Crystal record: TiNbZn4 (F-43m)

The starting structure is a calculated one from the Alexandria database (agm001186420).

r2SCAN: meta-GGA DFT (our DFT code), gave the structure
HSE06: hybrid DFT (our DFT code), relaxed for itself
PBEsol: plane-wave DFT (our DFT code), relaxed for itself
MACE-MPA-0: machine-learned potential, relaxed for itself

Computing times, on virtual CPUs of a shared AMD EPYC server
Method | k-points | One run
r2SCAN (our DFT code) | 10×10×10 | 49 s on 1 CPU
r2SCAN (VASP) | 10×10×10 | not given
PBEsol (our DFT code) | 10×10×10 | 29 s on 1 CPU
r2SCAN (our DFT code, second run) | 10×10×10 | 29 s on 1 CPU
r2SCAN-L (VASP) | 10×10×10 | not given
HSE06 (our DFT code) | 8×8×8 | 51 s on 6 CPUs
HSE12 (our DFT code) | 8×8×8 | 49 s on 6 CPUs
MACE-MPA-0 | n/a | under 1 s on 1 CPU
PBEsol+DMFT (w2dynamics) | 14×14×14 | not given
One run is the wall time to compute the 6-atom cell from scratch, at fixed geometry with those k-points, plus any analysis of its bands, orbitals and charges, which differs between methods. DMFT's k-points and times are for primitive cells, which can have fewer atoms, and one run covers its bands and all the iterations of its loop.

HSE06 tends to make a metal's bands too wide and its moments too large, so a GGA is often nearer to measurement. The density of states is a broadened average over interpolated bands, and can be 20% or more from the value at the Fermi level itself.

The crystal is cubic (F-43m). Its primitive cell in extended XYZ format, in Å:
6
Lattice="0 3.5314 3.5314 3.5314 0 3.5314 3.5314 3.5314 0" pbc="T T T"
Ti 0 0 0
Zn 4.414 2.648 4.414
Zn 4.414 4.414 2.648
Zn 2.648 2.648 2.648
Zn 2.648 4.414 4.414
Nb 5.297 5.297 5.297

At 0 K, PBEsol finds no imaginary vibration at the zone centre.

Property | r2SCAN | HSE06 | PBEsol | MACE-MPA-0
Formation energy (eV/atom) | −0.195 | −0.115 | −0.171 | −0.152
Volume per atom (Å³) | 14.68 | 14.96 | 14.40 | 15.25
Bulk modulus (GPa) | n/a | n/a | n/a | 135
Density of states at E_F (states/eV per atom) | 1.01 | 0.71 | 1.10 | n/a
Highest phonon at Γ (cm⁻¹) | n/a | n/a | 337 | 297

It has no band gap in r2SCAN, and the states at the Fermi level are mainly Nb d and Ti d. It has none in HSE06 or HSE12 either. Dynamical mean-field theory (PBEsol+DMFT in w2dynamics; U = 3 eV and J = 0.48 eV on Nb d; U = 3.7 eV and J = 0.57 eV on Ti d) describes the paramagnet at 600 K. Such results depend on U and J. The paramagnet is a Fermi liquid. It has a mass enhancement of 1.3 and no large unscreened d moment.